Relaxed structures: RhTeBr

Sheets with different numbers of (001) layers were taken from layered RhTeBr, stacked as in the bulk. Indices refer to the conventional cell of the ordered crystal (P21/m). Each sheet stands free in vacuum, and its atoms and in-plane lattice relaxed.

RhTeBr (P21/m), relaxed in rVV10 (our DFT code):
{"group": "P2_1/m", "cell": {"a": 3.856, "b": 5.349, "c": 7.356, "beta": 96.58}, "sites": [["Br", "2e", 0.239, 0.75, 0.6506], ["Rh", "2e", 0.1839, 0.25, 0.0882], ["Te", "2e", 0.3627, 0.75, 0.1529]]}

RhTeBr (P21/m), relaxed in r2SCAN+D3(BJ) (our DFT code):
{"group": "P2_1/m", "cell": {"a": 3.771, "b": 5.254, "c": 7.383, "beta": 95.52}, "sites": [["Br", "2e", 0.2481, 0.75, 0.6579], ["Rh", "2e", 0.1832, 0.25, 0.0872], ["Te", "2e", 0.3552, 0.75, 0.1485]]}

A sheet of RhTeBr (P21/m), 1 layer, relaxed in HSE06+D3 (VASP):
6
Lattice="5.2375 0 0 0 3.7481 0 0 0 18.1063" pbc="T T F"
Br 3.928 1.195 6.583
Te 1.309 2.517 7.962
Rh 3.928 3.128 8.412
Rh 1.309 0.62 9.694
Te 3.928 1.231 10.144
Br 1.309 2.553 11.523

A sheet of RhTeBr (P21/m), 1 layer, relaxed in rVV10 (our DFT code):
6
Lattice="5.3455 0 0 0 3.836 0 0 0 18.1063" pbc="T T F"
Br 4.009 1.19 6.495
Te 1.336 2.581 7.924
Rh 4.009 3.196 8.416
Rh 1.336 0.64 9.691
Te 4.009 1.255 10.183
Br 1.336 2.646 11.611

A sheet of RhTeBr (P21/m), 1 layer, relaxed in r2SCAN+D3(BJ) (our DFT code):
6
Lattice="5.2585 0 0 0 3.7635 0 0 0 18.1063" pbc="T T F"
Br 3.944 1.162 6.535
Te 1.315 2.539 7.953
Rh 3.944 3.129 8.418
Rh 1.315 0.634 9.688
Te 3.944 1.225 10.154
Br 1.315 2.602 11.571

A sheet of RhTeBr (P21/m), 2 layers, relaxed in HSE06+D3 (VASP):
12
Lattice="5.237 0 0 0 3.7513 0 0 0 25.4152" pbc="T T F"
Br 3.928 1.163 6.523
Te 1.309 2.482 7.902
Rh 3.928 3.097 8.35
Rh 1.309 0.584 9.634
Te 3.928 1.2 10.081
Br 1.309 2.514 11.452
Br 3.928 0.418 13.964
Te 1.309 1.732 15.335
Rh 3.928 2.349 15.781
Rh 1.309 3.586 17.065
Te 3.928 0.45 17.513
Br 1.309 1.769 18.892

A sheet of RhTeBr (P21/m), 2 layers, relaxed in rVV10 (our DFT code):
12
Lattice="5.3478 0 0 0 3.8447 0 0 0 25.4152" pbc="T T F"
Br 4.011 1.218 6.486
Te 1.337 2.602 7.919
Rh 4.011 3.227 8.406
Rh 1.337 0.655 9.686
Te 4.011 1.282 10.169
Br 1.337 2.655 11.598
Br 4.011 0.351 13.817
Te 1.337 1.723 15.246
Rh 4.011 2.35 15.729
Rh 1.337 3.624 17.01
Te 4.011 0.403 17.496
Br 1.337 1.787 18.929

A sheet of RhTeBr (P21/m), 2 layers, relaxed in r2SCAN+D3(BJ) (our DFT code):
12
Lattice="5.2571 0 0 0 3.7673 0 0 0 25.4152" pbc="T T F"
Br 3.943 1.126 6.496
Te 1.314 2.498 7.921
Rh 3.943 3.095 8.379
Rh 1.314 0.591 9.656
Te 3.943 1.189 10.112
Br 1.314 2.553 11.53
Br 3.943 0.392 13.885
Te 1.314 1.755 15.303
Rh 3.943 2.354 15.759
Rh 1.314 3.617 17.036
Te 3.943 0.446 17.494
Br 1.314 1.819 18.919

A sheet of RhTeBr (P21/m), 4 layers, relaxed in HSE06+D3 (VASP):
24
Lattice="5.2355 0 0 0 3.7549 0 0 0 40.0328" pbc="T T F"
Br 3.927 1.153 6.472
Te 1.309 2.474 7.85
Rh 3.927 3.089 8.299
Rh 1.309 0.574 9.58
Te 3.927 1.191 10.027
Br 1.309 2.505 11.395
Br 3.927 0.379 13.876
Te 1.309 1.688 15.245
Rh 3.927 2.309 15.69
Rh 1.309 3.544 16.973
Te 3.927 0.41 17.418
Br 1.309 1.719 18.787
Br 3.927 3.331 21.246
Te 1.309 0.886 22.614
Rh 3.927 1.507 23.06
Rh 1.309 2.742 24.342
Te 3.927 3.362 24.788
Br 1.309 0.917 26.156
Br 3.927 2.545 28.638
Te 1.309 0.105 30.006
Rh 3.927 0.722 30.453
Rh 1.309 1.961 31.734
Te 3.927 2.577 32.183
Br 1.309 0.142 33.561

A sheet of RhTeBr (P21/m), 4 layers, relaxed in rVV10 (our DFT code):
24
Lattice="5.3498 0 0 0 3.8502 0 0 0 40.0328" pbc="T T F"
Br 4.012 1.293 6.489
Te 1.337 2.68 7.922
Rh 4.012 3.304 8.405
Rh 1.337 0.73 9.686
Te 4.012 1.357 10.167
Br 1.337 2.732 11.595
Br 4.012 0.42 13.808
Te 1.337 1.785 15.243
Rh 4.012 2.419 15.719
Rh 1.337 3.686 17.006
Te 4.012 0.47 17.482
Br 1.337 1.833 18.916
Br 4.012 3.345 21.117
Te 1.337 0.859 22.551
Rh 4.012 1.493 23.027
Rh 1.337 2.76 24.314
Te 4.012 3.394 24.79
Br 1.337 0.909 26.224
Br 4.012 2.447 28.438
Te 1.337 3.822 29.866
Rh 4.012 0.599 30.346
Rh 1.337 1.875 31.627
Te 4.012 2.499 32.111
Br 1.337 0.036 33.544

A sheet of RhTeBr (P21/m), 4 layers, relaxed in r2SCAN+D3(BJ) (our DFT code):
24
Lattice="5.2572 0 0 0 3.7696 0 0 0 40.0328" pbc="T T F"
Br 3.943 1.181 6.493
Te 1.314 2.553 7.916
Rh 3.943 3.15 8.374
Rh 1.314 0.644 9.65
Te 3.943 1.243 10.106
Br 1.314 2.603 11.52
Br 3.943 0.373 13.842
Te 1.314 1.726 15.26
Rh 3.943 2.331 15.713
Rh 1.314 3.587 16.992
Te 3.943 0.423 17.444
Br 1.314 1.774 18.862
Br 3.943 3.296 21.171
Te 1.314 0.878 22.588
Rh 3.943 1.483 23.041
Rh 1.314 2.739 24.32
Te 3.943 3.344 24.773
Br 1.314 0.927 26.191
Br 3.943 2.467 28.513
Te 1.314 0.057 29.927
Rh 3.943 0.657 30.383
Rh 1.314 1.92 31.659
Te 3.943 2.517 32.117
Br 1.314 0.12 33.54
